Computed properties of CdZnSiO4 (Imma)

The starting structure is that of ZnGa2O4 (Fd-3m), with Ga replaced by equal parts of Cd and Si in one ordered arrangement.

Method
Quantum ESPRESSO relaxed the cell in PBEsol, with GBRV 1.5 ultrasoft PBEsol pseudopotentials, cutoffs of 60 Ry for the orbitals and 480 Ry for the density, and Gaussian smearing of 0.02 eV. That geometry also served for the hybrid HSE06@PBE (GPAW). A copy was also relaxed with the machine-learned potential MACE-MPA-0.

Computing times, on virtual CPUs of a shared server
Method | k-points | One run
PBEsol (Quantum ESPRESSO) | 6×6×6 | 3 min on 8 CPUs
HSE06@PBE (GPAW) | 3×3×3 | not given
MACE-MPA-0 | n/a | under 1 s on 1 CPU
One run is the wall time to compute the 14-atom cell from scratch, at fixed geometry with those k-points, plus any analysis of its bands, orbitals and charges, which differs between methods.

A machine-learned potential finds that this structure, once disturbed, distorts and gains at least 262 meV per atom.

Structure
{"space_group": "Imma (No. 74)", "abc_angstrom": [5.835, 5.917, 8.862], "angles": [90, 90, 90], "sites": [["O", "8h", 0, 0.5381, 0.2457], ["O", "8i", 0.2377, 0.75, 0.0543], ["Si", "4d", 0.25, 0.25, 0.75], ["Zn", "4e", 0, 0.25, 0.1042], ["Cd", "4b", 0, 0, 0.5]]}

Properties
Property | Method and value
Band gap (eV) | PBEsol gives 1.09, HSE06@PBE gives 2.76
Formation energy (eV/atom) | PBEsol gives −1.746, MACE-MPA-0 gives −1.797
Volume per atom (Å³) | PBEsol gives 10.93, MACE-MPA-0 gives 11.48
Bulk modulus (GPa) | MACE-MPA-0 gives 123
Harmonic-mean electron mass (m_e) | PBEsol gives 0.249

In PBEsol the gap is direct; the valence edge is mainly O p; the conduction edge is mainly Zn s and O s.

Stability
At 0 K, MACE-MPA-0 finds it unstable, with imaginary vibration at the zone centre (down to 56i cm⁻¹).